Relaxed structures: In6NP2As3

Biaxial strain was applied to In6NP2As3 in the (0001) plane. Positive strain is tensile. Indices refer to the conventional cell of the ordered crystal (P3m1). The atoms and the rest of the lattice relaxed, so that the only stress is the imposed one.

In6NP2As3 (P3m1), relaxed in r2SCAN (our DFT code):
{"group": "P3m1", "cell": {"a": 4.148, "c": 20.376}, "sites": [["As", "1a", 0, 0, 0.8338], ["As", "1c", "2/3", "1/3", 0.1793], ["As", "1c", "2/3", "1/3", 0.6565], ["In", "1a", 0, 0, 0.2285], ["In", "1a", 0, 0, 0.7049], ["In", "1b", "1/3", "2/3", 0.3595], ["In", "1b", "1/3", "2/3", 0.8825], ["In", "1c", "2/3", "1/3", 0.0505], ["In", "1c", "2/3", "1/3", 0.5272], ["N", "1a", 0, 0, 0.3348], ["P", "1b", "1/3", "2/3", 0.0074], ["P", "1b", "1/3", "2/3", 0.4852]]}

In6NP2As3 (P3m1), relaxed in PBEsol (our DFT code):
{"group": "P3m1", "cell": {"a": 4.129, "c": 20.315}, "sites": [["As", "1a", 0, 0, 0.8337], ["As", "1c", "2/3", "1/3", 0.1791], ["As", "1c", "2/3", "1/3", 0.6562], ["In", "1a", 0, 0, 0.2289], ["In", "1a", 0, 0, 0.7049], ["In", "1b", "1/3", "2/3", 0.3593], ["In", "1b", "1/3", "2/3", 0.8827], ["In", "1c", "2/3", "1/3", 0.0505], ["In", "1c", "2/3", "1/3", 0.5269], ["N", "1a", 0, 0, 0.3352], ["P", "1b", "1/3", "2/3", 0.0075], ["P", "1b", "1/3", "2/3", 0.485]]}

In6NP2As3 (P3m1), relaxed in N12 (VASP):
{"group": "P3m1", "cell": {"a": 4.122, "c": 20.233}, "sites": [["As", "1a", 0, 0, 0.8339], ["As", "1c", "2/3", "1/3", 0.179], ["As", "1c", "2/3", "1/3", 0.6564], ["In", "1a", 0, 0, 0.2283], ["In", "1a", 0, 0, 0.7048], ["In", "1b", "1/3", "2/3", 0.3604], ["In", "1b", "1/3", "2/3", 0.8826], ["In", "1c", "2/3", "1/3", 0.0499], ["In", "1c", "2/3", "1/3", 0.5269], ["N", "1a", 0, 0, 0.3348], ["P", "1b", "1/3", "2/3", 0.0073], ["P", "1b", "1/3", "2/3", 0.4857]]}

In6NP2As3 (P3m1), relaxed in r2SCAN+D3(BJ)-ATM (our DFT code):
{"group": "P3m1", "cell": {"a": 4.132, "c": 20.308}, "sites": [["As", "1a", 0, 0, 0.8337], ["As", "1c", "2/3", "1/3", 0.1792], ["As", "1c", "2/3", "1/3", 0.6564], ["In", "1a", 0, 0, 0.2286], ["In", "1a", 0, 0, 0.7049], ["In", "1b", "1/3", "2/3", 0.3595], ["In", "1b", "1/3", "2/3", 0.8825], ["In", "1c", "2/3", "1/3", 0.0505], ["In", "1c", "2/3", "1/3", 0.5272], ["N", "1a", 0, 0, 0.335], ["P", "1b", "1/3", "2/3", 0.0074], ["P", "1b", "1/3", "2/3", 0.4851]]}

In6NP2As3 (P3m1), relaxed in LC-ωPBE (our DFT code):
{"group": "P3m1", "cell": {"a": 4.07, "c": 19.962}, "sites": [["As", "1a", 0, 0, 0.8339], ["As", "1c", "2/3", "1/3", 0.1793], ["As", "1c", "2/3", "1/3", 0.6569], ["In", "1a", 0, 0, 0.2271], ["In", "1a", 0, 0, 0.705], ["In", "1b", "1/3", "2/3", 0.3604], ["In", "1b", "1/3", "2/3", 0.8819], ["In", "1c", "2/3", "1/3", 0.0501], ["In", "1c", "2/3", "1/3", 0.5281], ["N", "1a", 0, 0, 0.3345], ["P", "1b", "1/3", "2/3", 0.0074], ["P", "1b", "1/3", "2/3", 0.4854]]}

In6NP2As3 (P3m1), -2% biaxial strain in the (0001) plane, relaxed in r2SCAN (our DFT code):
{"group": "P3m1", "cell": {"a": 4.065, "c": 20.622}, "sites": [["As", "1a", 0, 0, 0.8328], ["As", "1c", "2/3", "1/3", 0.1784], ["As", "1c", "2/3", "1/3", 0.6554], ["In", "1a", 0, 0, 0.2294], ["In", "1a", 0, 0, 0.7059], ["In", "1b", "1/3", "2/3", 0.3599], ["In", "1b", "1/3", "2/3", 0.8835], ["In", "1c", "2/3", "1/3", 0.0515], ["In", "1c", "2/3", "1/3", 0.528], ["N", "1a", 0, 0, 0.3345], ["P", "1b", "1/3", "2/3", 0.0066], ["P", "1b", "1/3", "2/3", 0.484]]}

In6NP2As3 (P3m1), -2% biaxial strain in the (0001) plane, relaxed in PBEsol (our DFT code):
{"group": "P3m1", "cell": {"a": 4.046, "c": 20.583}, "sites": [["As", "1a", 0, 0, 0.8326], ["As", "1c", "2/3", "1/3", 0.1781], ["As", "1c", "2/3", "1/3", 0.655], ["In", "1a", 0, 0, 0.2301], ["In", "1a", 0, 0, 0.7059], ["In", "1b", "1/3", "2/3", 0.3596], ["In", "1b", "1/3", "2/3", 0.8839], ["In", "1c", "2/3", "1/3", 0.0516], ["In", "1c", "2/3", "1/3", 0.5277], ["N", "1a", 0, 0, 0.3349], ["P", "1b", "1/3", "2/3", 0.0066], ["P", "1b", "1/3", "2/3", 0.4838]]}

In6NP2As3 (P3m1), -2% biaxial strain in the (0001) plane, relaxed in N12 (VASP):
{"group": "P3m1", "cell": {"a": 4.039, "c": 20.483}, "sites": [["As", "1a", 0, 0, 0.833], ["As", "1c", "2/3", "1/3", 0.178], ["As", "1c", "2/3", "1/3", 0.6553], ["In", "1a", 0, 0, 0.2294], ["In", "1a", 0, 0, 0.7058], ["In", "1b", "1/3", "2/3", 0.3606], ["In", "1b", "1/3", "2/3", 0.8838], ["In", "1c", "2/3", "1/3", 0.0509], ["In", "1c", "2/3", "1/3", 0.5276], ["N", "1a", 0, 0, 0.3345], ["P", "1b", "1/3", "2/3", 0.0066], ["P", "1b", "1/3", "2/3", 0.4844]]}

In6NP2As3 (P3m1), -2% biaxial strain in the (0001) plane, relaxed in r2SCAN+D3(BJ)-ATM (our DFT code):
{"group": "P3m1", "cell": {"a": 4.049, "c": 20.559}, "sites": [["As", "1a", 0, 0, 0.8327], ["As", "1c", "2/3", "1/3", 0.1783], ["As", "1c", "2/3", "1/3", 0.6553], ["In", "1a", 0, 0, 0.2295], ["In", "1a", 0, 0, 0.7059], ["In", "1b", "1/3", "2/3", 0.3599], ["In", "1b", "1/3", "2/3", 0.8836], ["In", "1c", "2/3", "1/3", 0.0516], ["In", "1c", "2/3", "1/3", 0.528], ["N", "1a", 0, 0, 0.3347], ["P", "1b", "1/3", "2/3", 0.0066], ["P", "1b", "1/3", "2/3", 0.4839]]}

In6NP2As3 (P3m1), -2% biaxial strain in the (0001) plane, relaxed in LC-ωPBE (our DFT code):
{"group": "P3m1", "cell": {"a": 3.989, "c": 20.224}, "sites": [["As", "1a", 0, 0, 0.8327], ["As", "1c", "2/3", "1/3", 0.1783], ["As", "1c", "2/3", "1/3", 0.6557], ["In", "1a", 0, 0, 0.2283], ["In", "1a", 0, 0, 0.706], ["In", "1b", "1/3", "2/3", 0.361], ["In", "1b", "1/3", "2/3", 0.8829], ["In", "1c", "2/3", "1/3", 0.0511], ["In", "1c", "2/3", "1/3", 0.529], ["N", "1a", 0, 0, 0.3343], ["P", "1b", "1/3", "2/3", 0.0064], ["P", "1b", "1/3", "2/3", 0.4842]]}

In6NP2As3 (P3m1), -1% biaxial strain in the (0001) plane, relaxed in r2SCAN (our DFT code):
{"group": "P3m1", "cell": {"a": 4.106, "c": 20.497}, "sites": [["As", "1a", 0, 0, 0.8333], ["As", "1c", "2/3", "1/3", 0.1788], ["As", "1c", "2/3", "1/3", 0.656], ["In", "1a", 0, 0, 0.229], ["In", "1a", 0, 0, 0.7054], ["In", "1b", "1/3", "2/3", 0.3597], ["In", "1b", "1/3", "2/3", 0.883], ["In", "1c", "2/3", "1/3", 0.051], ["In", "1c", "2/3", "1/3", 0.5276], ["N", "1a", 0, 0, 0.3346], ["P", "1b", "1/3", "2/3", 0.007], ["P", "1b", "1/3", "2/3", 0.4846]]}

In6NP2As3 (P3m1), -1% biaxial strain in the (0001) plane, relaxed in PBEsol (our DFT code):
{"group": "P3m1", "cell": {"a": 4.088, "c": 20.452}, "sites": [["As", "1a", 0, 0, 0.8331], ["As", "1c", "2/3", "1/3", 0.1786], ["As", "1c", "2/3", "1/3", 0.6556], ["In", "1a", 0, 0, 0.2296], ["In", "1a", 0, 0, 0.7054], ["In", "1b", "1/3", "2/3", 0.3594], ["In", "1b", "1/3", "2/3", 0.8834], ["In", "1c", "2/3", "1/3", 0.051], ["In", "1c", "2/3", "1/3", 0.5273], ["N", "1a", 0, 0, 0.3351], ["P", "1b", "1/3", "2/3", 0.007], ["P", "1b", "1/3", "2/3", 0.4844]]}

In6NP2As3 (P3m1), -1% biaxial strain in the (0001) plane, relaxed in N12 (VASP):
{"group": "P3m1", "cell": {"a": 4.08, "c": 20.351}, "sites": [["As", "1a", 0, 0, 0.8334], ["As", "1c", "2/3", "1/3", 0.1785], ["As", "1c", "2/3", "1/3", 0.6559], ["In", "1a", 0, 0, 0.2287], ["In", "1a", 0, 0, 0.7053], ["In", "1b", "1/3", "2/3", 0.3606], ["In", "1b", "1/3", "2/3", 0.8832], ["In", "1c", "2/3", "1/3", 0.0504], ["In", "1c", "2/3", "1/3", 0.5273], ["N", "1a", 0, 0, 0.3347], ["P", "1b", "1/3", "2/3", 0.007], ["P", "1b", "1/3", "2/3", 0.4851]]}

In6NP2As3 (P3m1), -1% biaxial strain in the (0001) plane, relaxed in r2SCAN+D3(BJ)-ATM (our DFT code):
{"group": "P3m1", "cell": {"a": 4.091, "c": 20.432}, "sites": [["As", "1a", 0, 0, 0.8332], ["As", "1c", "2/3", "1/3", 0.1788], ["As", "1c", "2/3", "1/3", 0.6558], ["In", "1a", 0, 0, 0.229], ["In", "1a", 0, 0, 0.7054], ["In", "1b", "1/3", "2/3", 0.3597], ["In", "1b", "1/3", "2/3", 0.8831], ["In", "1c", "2/3", "1/3", 0.051], ["In", "1c", "2/3", "1/3", 0.5276], ["N", "1a", 0, 0, 0.3349], ["P", "1b", "1/3", "2/3", 0.007], ["P", "1b", "1/3", "2/3", 0.4845]]}

In6NP2As3 (P3m1), -1% biaxial strain in the (0001) plane, relaxed in LC-ωPBE (our DFT code):
{"group": "P3m1", "cell": {"a": 4.03, "c": 20.096}, "sites": [["As", "1a", 0, 0, 0.8333], ["As", "1c", "2/3", "1/3", 0.1788], ["As", "1c", "2/3", "1/3", 0.6563], ["In", "1a", 0, 0, 0.2277], ["In", "1a", 0, 0, 0.7055], ["In", "1b", "1/3", "2/3", 0.3607], ["In", "1b", "1/3", "2/3", 0.8824], ["In", "1c", "2/3", "1/3", 0.0506], ["In", "1c", "2/3", "1/3", 0.5285], ["N", "1a", 0, 0, 0.3344], ["P", "1b", "1/3", "2/3", 0.0069], ["P", "1b", "1/3", "2/3", 0.4848]]}

In6NP2As3 (P3m1), +1% biaxial strain in the (0001) plane, relaxed in r2SCAN (our DFT code):
{"group": "P3m1", "cell": {"a": 4.189, "c": 20.258}, "sites": [["As", "1a", 0, 0, 0.8342], ["As", "1c", "2/3", "1/3", 0.1797], ["As", "1c", "2/3", "1/3", 0.657], ["In", "1a", 0, 0, 0.228], ["In", "1a", 0, 0, 0.7044], ["In", "1b", "1/3", "2/3", 0.3593], ["In", "1b", "1/3", "2/3", 0.8819], ["In", "1c", "2/3", "1/3", 0.05], ["In", "1c", "2/3", "1/3", 0.5268], ["N", "1a", 0, 0, 0.3348], ["P", "1b", "1/3", "2/3", 0.0078], ["P", "1b", "1/3", "2/3", 0.4857]]}

In6NP2As3 (P3m1), +1% biaxial strain in the (0001) plane, relaxed in PBEsol (our DFT code):
{"group": "P3m1", "cell": {"a": 4.17, "c": 20.183}, "sites": [["As", "1a", 0, 0, 0.8342], ["As", "1c", "2/3", "1/3", 0.1797], ["As", "1c", "2/3", "1/3", 0.6568], ["In", "1a", 0, 0, 0.2282], ["In", "1a", 0, 0, 0.7045], ["In", "1b", "1/3", "2/3", 0.3591], ["In", "1b", "1/3", "2/3", 0.8822], ["In", "1c", "2/3", "1/3", 0.05], ["In", "1c", "2/3", "1/3", 0.5266], ["N", "1a", 0, 0, 0.3353], ["P", "1b", "1/3", "2/3", 0.0079], ["P", "1b", "1/3", "2/3", 0.4856]]}

In6NP2As3 (P3m1), +1% biaxial strain in the (0001) plane, relaxed in N12 (VASP):
{"group": "P3m1", "cell": {"a": 4.163, "c": 20.124}, "sites": [["As", "1a", 0, 0, 0.8348], ["As", "1c", "2/3", "1/3", 0.1791], ["As", "1c", "2/3", "1/3", 0.6574], ["In", "1a", 0, 0, 0.2271], ["In", "1a", 0, 0, 0.7049], ["In", "1b", "1/3", "2/3", 0.36], ["In", "1b", "1/3", "2/3", 0.8824], ["In", "1c", "2/3", "1/3", 0.0493], ["In", "1c", "2/3", "1/3", 0.5269], ["N", "1a", 0, 0, 0.3342], ["P", "1b", "1/3", "2/3", 0.0079], ["P", "1b", "1/3", "2/3", 0.4862]]}

In6NP2As3 (P3m1), +1% biaxial strain in the (0001) plane, relaxed in r2SCAN+D3(BJ)-ATM (our DFT code):
{"group": "P3m1", "cell": {"a": 4.173, "c": 20.187}, "sites": [["As", "1a", 0, 0, 0.8342], ["As", "1c", "2/3", "1/3", 0.1797], ["As", "1c", "2/3", "1/3", 0.6569], ["In", "1a", 0, 0, 0.2281], ["In", "1a", 0, 0, 0.7044], ["In", "1b", "1/3", "2/3", 0.3593], ["In", "1b", "1/3", "2/3", 0.882], ["In", "1c", "2/3", "1/3", 0.05], ["In", "1c", "2/3", "1/3", 0.5267], ["N", "1a", 0, 0, 0.3351], ["P", "1b", "1/3", "2/3", 0.0078], ["P", "1b", "1/3", "2/3", 0.4857]]}

In6NP2As3 (P3m1), +1% biaxial strain in the (0001) plane, relaxed in LC-ωPBE (our DFT code):
{"group": "P3m1", "cell": {"a": 4.111, "c": 19.837}, "sites": [["As", "1a", 0, 0, 0.8344], ["As", "1c", "2/3", "1/3", 0.1799], ["As", "1c", "2/3", "1/3", 0.6575], ["In", "1a", 0, 0, 0.2265], ["In", "1a", 0, 0, 0.7045], ["In", "1b", "1/3", "2/3", 0.3602], ["In", "1b", "1/3", "2/3", 0.8814], ["In", "1c", "2/3", "1/3", 0.0496], ["In", "1c", "2/3", "1/3", 0.5276], ["N", "1a", 0, 0, 0.3346], ["P", "1b", "1/3", "2/3", 0.0079], ["P", "1b", "1/3", "2/3", 0.486]]}

In6NP2As3 (P3m1), +2% biaxial strain in the (0001) plane, relaxed in r2SCAN (our DFT code):
{"group": "P3m1", "cell": {"a": 4.231, "c": 20.143}, "sites": [["As", "1a", 0, 0, 0.8347], ["As", "1c", "2/3", "1/3", 0.1802], ["As", "1c", "2/3", "1/3", 0.6576], ["In", "1a", 0, 0, 0.2276], ["In", "1a", 0, 0, 0.704], ["In", "1b", "1/3", "2/3", 0.3591], ["In", "1b", "1/3", "2/3", 0.8814], ["In", "1c", "2/3", "1/3", 0.0495], ["In", "1c", "2/3", "1/3", 0.5265], ["N", "1a", 0, 0, 0.3349], ["P", "1b", "1/3", "2/3", 0.0082], ["P", "1b", "1/3", "2/3", 0.4863]]}

In6NP2As3 (P3m1), +2% biaxial strain in the (0001) plane, relaxed in PBEsol (our DFT code):
{"group": "P3m1", "cell": {"a": 4.211, "c": 20.064}, "sites": [["As", "1a", 0, 0, 0.8347], ["As", "1c", "2/3", "1/3", 0.1801], ["As", "1c", "2/3", "1/3", 0.6573], ["In", "1a", 0, 0, 0.2278], ["In", "1a", 0, 0, 0.704], ["In", "1b", "1/3", "2/3", 0.3589], ["In", "1b", "1/3", "2/3", 0.8817], ["In", "1c", "2/3", "1/3", 0.0495], ["In", "1c", "2/3", "1/3", 0.5262], ["N", "1a", 0, 0, 0.3353], ["P", "1b", "1/3", "2/3", 0.0083], ["P", "1b", "1/3", "2/3", 0.4862]]}

In6NP2As3 (P3m1), +2% biaxial strain in the (0001) plane, relaxed in N12 (VASP):
{"group": "P3m1", "cell": {"a": 4.204, "c": 20.014}, "sites": [["As", "1a", 0, 0, 0.8352], ["As", "1c", "2/3", "1/3", 0.1795], ["As", "1c", "2/3", "1/3", 0.6578], ["In", "1a", 0, 0, 0.2267], ["In", "1a", 0, 0, 0.7044], ["In", "1b", "1/3", "2/3", 0.3598], ["In", "1b", "1/3", "2/3", 0.8819], ["In", "1c", "2/3", "1/3", 0.0489], ["In", "1c", "2/3", "1/3", 0.5265], ["N", "1a", 0, 0, 0.3343], ["P", "1b", "1/3", "2/3", 0.0082], ["P", "1b", "1/3", "2/3", 0.4868]]}

In6NP2As3 (P3m1), +2% biaxial strain in the (0001) plane, relaxed in r2SCAN+D3(BJ)-ATM (our DFT code):
{"group": "P3m1", "cell": {"a": 4.215, "c": 20.069}, "sites": [["As", "1a", 0, 0, 0.8347], ["As", "1c", "2/3", "1/3", 0.1801], ["As", "1c", "2/3", "1/3", 0.6575], ["In", "1a", 0, 0, 0.2276], ["In", "1a", 0, 0, 0.704], ["In", "1b", "1/3", "2/3", 0.3591], ["In", "1b", "1/3", "2/3", 0.8815], ["In", "1c", "2/3", "1/3", 0.0495], ["In", "1c", "2/3", "1/3", 0.5264], ["N", "1a", 0, 0, 0.3352], ["P", "1b", "1/3", "2/3", 0.0082], ["P", "1b", "1/3", "2/3", 0.4862]]}

In6NP2As3 (P3m1), +2% biaxial strain in the (0001) plane, relaxed in LC-ωPBE (our DFT code):
{"group": "P3m1", "cell": {"a": 4.152, "c": 19.718}, "sites": [["As", "1a", 0, 0, 0.8349], ["As", "1c", "2/3", "1/3", 0.1804], ["As", "1c", "2/3", "1/3", 0.658], ["In", "1a", 0, 0, 0.226], ["In", "1a", 0, 0, 0.7041], ["In", "1b", "1/3", "2/3", 0.3599], ["In", "1b", "1/3", "2/3", 0.8809], ["In", "1c", "2/3", "1/3", 0.0492], ["In", "1c", "2/3", "1/3", 0.5271], ["N", "1a", 0, 0, 0.3347], ["P", "1b", "1/3", "2/3", 0.0083], ["P", "1b", "1/3", "2/3", 0.4865]]}

In6NP2As3 (P3m1), +2% biaxial strain in the (0001) plane, other dimensions held, relaxed in r2SCAN (our DFT code):
{"group": "P3m1", "cell": {"a": 4.231, "c": 20.378}, "sites": [["As", "1a", 0, 0, 0.8345], ["As", "1c", "2/3", "1/3", 0.1798], ["As", "1c", "2/3", "1/3", 0.6574], ["In", "1a", 0, 0, 0.2278], ["In", "1a", 0, 0, 0.7044], ["In", "1b", "1/3", "2/3", 0.3594], ["In", "1b", "1/3", "2/3", 0.8818], ["In", "1c", "2/3", "1/3", 0.0499], ["In", "1c", "2/3", "1/3", 0.5269], ["N", "1a", 0, 0, 0.3343], ["P", "1b", "1/3", "2/3", 0.0078], ["P", "1b", "1/3", "2/3", 0.486]]}

In6NP2As3 (P3m1), +2% biaxial strain in the (0001) plane, other dimensions held, relaxed in PBEsol (our DFT code):
{"group": "P3m1", "cell": {"a": 4.211, "c": 20.315}, "sites": [["As", "1a", 0, 0, 0.8344], ["As", "1c", "2/3", "1/3", 0.1797], ["As", "1c", "2/3", "1/3", 0.6572], ["In", "1a", 0, 0, 0.228], ["In", "1a", 0, 0, 0.7044], ["In", "1b", "1/3", "2/3", 0.3592], ["In", "1b", "1/3", "2/3", 0.882], ["In", "1c", "2/3", "1/3", 0.0498], ["In", "1c", "2/3", "1/3", 0.5267], ["N", "1a", 0, 0, 0.3346], ["P", "1b", "1/3", "2/3", 0.0079], ["P", "1b", "1/3", "2/3", 0.4859]]}

In6NP2As3 (P3m1), +2% biaxial strain in the (0001) plane, other dimensions held, relaxed in N12 (VASP):
{"group": "P3m1", "cell": {"a": 4.204, "c": 20.233}, "sites": [["As", "1a", 0, 0, 0.8346], ["As", "1c", "2/3", "1/3", 0.1795], ["As", "1c", "2/3", "1/3", 0.6573], ["In", "1a", 0, 0, 0.2276], ["In", "1a", 0, 0, 0.7043], ["In", "1b", "1/3", "2/3", 0.3604], ["In", "1b", "1/3", "2/3", 0.8819], ["In", "1c", "2/3", "1/3", 0.0492], ["In", "1c", "2/3", "1/3", 0.5266], ["N", "1a", 0, 0, 0.3344], ["P", "1b", "1/3", "2/3", 0.0077], ["P", "1b", "1/3", "2/3", 0.4865]]}

In6NP2As3 (P3m1), +2% biaxial strain in the (0001) plane, other dimensions held, relaxed in r2SCAN+D3(BJ)-ATM (our DFT code):
{"group": "P3m1", "cell": {"a": 4.215, "c": 20.308}, "sites": [["As", "1a", 0, 0, 0.8344], ["As", "1c", "2/3", "1/3", 0.1798], ["As", "1c", "2/3", "1/3", 0.6573], ["In", "1a", 0, 0, 0.2278], ["In", "1a", 0, 0, 0.7044], ["In", "1b", "1/3", "2/3", 0.3594], ["In", "1b", "1/3", "2/3", 0.8818], ["In", "1c", "2/3", "1/3", 0.0498], ["In", "1c", "2/3", "1/3", 0.5269], ["N", "1a", 0, 0, 0.3345], ["P", "1b", "1/3", "2/3", 0.0079], ["P", "1b", "1/3", "2/3", 0.4859]]}

In6NP2As3 (P3m1), +2% biaxial strain in the (0001) plane, other dimensions held, relaxed in LC-ωPBE (our DFT code):
{"group": "P3m1", "cell": {"a": 4.152, "c": 19.962}, "sites": [["As", "1a", 0, 0, 0.8346], ["As", "1c", "2/3", "1/3", 0.18], ["As", "1c", "2/3", "1/3", 0.6577], ["In", "1a", 0, 0, 0.2263], ["In", "1a", 0, 0, 0.7045], ["In", "1b", "1/3", "2/3", 0.3603], ["In", "1b", "1/3", "2/3", 0.8813], ["In", "1c", "2/3", "1/3", 0.0496], ["In", "1c", "2/3", "1/3", 0.5276], ["N", "1a", 0, 0, 0.3341], ["P", "1b", "1/3", "2/3", 0.0079], ["P", "1b", "1/3", "2/3", 0.4862]]}
